Rh3Ga (Fm-3m)

This crystal was derived from Co3Ga (Fm-3m) by replacing Co by Rh.

r2SCAN: meta-GGA DFT (VASP), gave the structure
PBEsol: plane-wave DFT (Quantum ESPRESSO), relaxed for itself
MACE-MPA-0: machine-learned potential, relaxed for itself

Computing times, on virtual CPUs of a shared Intel Xeon server
Method | k-points | One run
r2SCAN (VASP) | 11×11×11 | not given
r2SCAN (GPAW) | 11×11×11 | 3.7 min on 6 CPUs
PBEsol (Quantum ESPRESSO) | 11×11×11 | not given
r2SCAN+SOC (VASP) | 11×11×11 | not given
OFR2 (VASP) | 11×11×11 | not given
LAK (VASP) | 11×11×11 | not given
MACE-MPA-0 | n/a | under 1 s on 1 CPU
PBEsol+DMFT (w2dynamics) | 18×18×18 | not given
One run is the wall time to compute the 4-atom cell from scratch, at fixed geometry with those k-points, plus any analysis of its bands, orbitals and charges, which differs between methods. DMFT's k-points and times are for primitive cells, which can have fewer atoms, and one run covers its bands and all the iterations of its loop.

A machine-learned potential finds that this structure, once disturbed, distorts and gains at least 133 meV per atom. r2SCAN tends to overstate a metal's moments. The density of states is a broadened average over interpolated bands, and can be 20% or more from the value at the Fermi level itself. Bulk Rh3Ga was computed with parallel spins. At its relaxed geometry under PBEsol, the lower of two antiparallel starts ends within 15 meV per magnetic atom, so the true order is left open. That test may not hold for r2SCAN, which finds much larger moments.

Property | r2SCAN | PBEsol | MACE-MPA-0
Formation energy (eV/atom) | −0.200 | −0.138 | −0.190
Spin moment per atom (μB) | 0.54 | 0.32 | n/a
Volume per atom (Å³) | 14.13 | 13.83 | 14.40
Density of states at E_F (states/eV per atom) | 0.82 | 1.71 | n/a

It has no band gap in r2SCAN, and the states at the Fermi level are mainly Rh d. All-electron LDA (VWN) in the program FLEUR disagrees on the spin moment per atom, giving 0.00 μB. Local-orbital LDA in the program SIESTA disagrees on the spin moment per atom, giving 0.00 μB. Dynamical mean-field theory (PBEsol+DMFT in w2dynamics; U = 4.5 eV and J = 0.67 eV on Rh d) describes the paramagnet at 600 K. Such results depend on U and J. The paramagnet is a Fermi liquid. It has a mass enhancement of 1.4 and no large unscreened d moment.

At 0 K, r2SCAN finds it unstable against strain, though WC in the program GPAW finds no imaginary vibration at the zone centre.

The crystal is cubic (Fm-3m). Its primitive cell in JSON:
{"lattice_angstrom": [[0.0, 3.0457, 3.0457], [3.0457, 0.0, 3.0457], [3.0457, 3.0457, 0.0]], "species": ["Rh", "Rh", "Rh", "Ga"], "fractional": [[0.0, 0.0, 0.0], [0.25, 0.25, 0.25], [0.75, 0.75, 0.75], [0.5, 0.5, 0.5]]}